Relaxed structures: RuIr2Co

The outermost plane of Ru on both faces of a (100) film of RuIr2Co was replaced by Ni, Cu or Pt. The film has 16 atoms in its cell. They relaxed, at the in-plane lattice that an earlier step gave it.

A (100) film of RuIr2Co, about 8 Å thick ({110} on the underlying tetragonal axes), spin-polarized, relaxed in PBEsol (doubtful):
16
Lattice="3.7251 0 0 0 7.4626 0 0 0 18.5888" pbc="T T F"
Ru 1.863 0 6.574
Ir 0 1.838 6.552
Co 1.863 3.731 6.615
Ir 0 5.625 6.552
Co 0 0 8.316
Ir 1.863 1.838 8.348
Ru 0 3.731 8.287
Ir 1.863 5.625 8.348
Ir 0 1.893 10.241
Ir 0 5.569 10.241
Ru 1.863 0 10.302
Co 1.863 3.731 10.273
Co 0 0 11.974
Ir 1.863 1.894 12.036
Ru 0 3.731 12.015
Ir 1.863 5.569 12.036

A (100) film of RuIr2Co, about 8 Å thick ({110} on the underlying tetragonal axes), with Ni for the outermost Ru, spin-polarized, relaxed in PBEsol (doubtful):
16
Lattice="3.7251 0 0 0 7.4626 0 0 0 18.484" pbc="T T F"
Ir 0 1.785 6.528
Ir 0 5.677 6.528
Ni 1.863 0 6.615
Co 1.863 3.731 6.58
Ru 0 3.731 8.236
Ir 1.863 1.854 8.3
Ir 1.863 5.609 8.3
Co 0 0 8.357
Co 1.863 3.731 10.127
Ru 1.863 0 10.248
Ir 0 1.877 10.184
Ir 0 5.585 10.184
Co 0 0 11.904
Ni 0 3.731 11.869
Ir 1.863 1.946 11.956
Ir 1.863 5.517 11.956

A (100) film of RuIr2Co, about 8 Å thick ({110} on the underlying tetragonal axes), with Pt for the outermost Ru, spin-polarized, relaxed in PBEsol (doubtful):
16
Lattice="3.7251 0 0 0 7.4626 0 0 0 18.484" pbc="T T F"
Pt 1.863 0 6.434
Ir 0 1.907 6.489
Ir 0 5.556 6.489
Co 1.863 3.731 6.571
Co 0 0 8.325
Ir 1.863 1.881 8.303
Ru 0 3.731 8.291
Ir 1.863 5.581 8.303
Ru 1.863 0 10.193
Ir 0 1.85 10.181
Co 1.863 3.731 10.159
Ir 0 5.613 10.181
Co 0 0 11.913
Ir 1.863 1.825 11.995
Ir 1.863 5.638 11.995
Pt 0 3.731 12.05
